Trigonal Ca2Sb2Te5 from first principles

Ca2Sb2Te5 was derived from Cd2Sb2Te5 (P-3m1; itself made from Ge2Sb2Te5 by substitution) by replacing Cd by Ca.

How was it computed?
PBE+D3(BJ): plane-wave DFT (GPAW), gave the structure

Computing times, on virtual CPUs of a shared server
Method | k-points | One run
PBE+D3(BJ) (GPAW) | 9×9×2 | 3.8 min on 2 CPUs
One run is the wall time to compute the 9-atom cell from scratch, at fixed geometry with those k-points, plus any analysis of its bands, orbitals and charges, which differs between methods.

Spin-orbit coupling is left out of the properties listed below, though the crystal holds Te.

Where are the atoms?
Trigonal, P-3m1 (No. 164), with a = 4.345 Å, c = 17.322 Å
Ca 2d (2/3, 1/3, 0.1069)
Sb 2c (0, 0, 0.3289)
Te 1a (0, 0, 0), 2d (1/3, 2/3, 0.2154), 2d (2/3, 1/3, 0.4238)

Ca has 6 Te at 3.12 to 3.14 Å; Sb has 6 Te at 3.00 to 3.19 Å.

What does the calculation predict?
Property | PBE+D3(BJ)
Band gap (eV) | 0.41
Formation energy (eV/atom) | −0.779
Volume per atom (Å³) | 31.46
Harmonic-mean electron mass (m_e) | 0.148
Harmonic-mean hole mass (m_e) | 0.19

In PBE+D3(BJ) the gap is direct; the valence edge is mainly Te p; the conduction edge is mainly Sb p and Te s.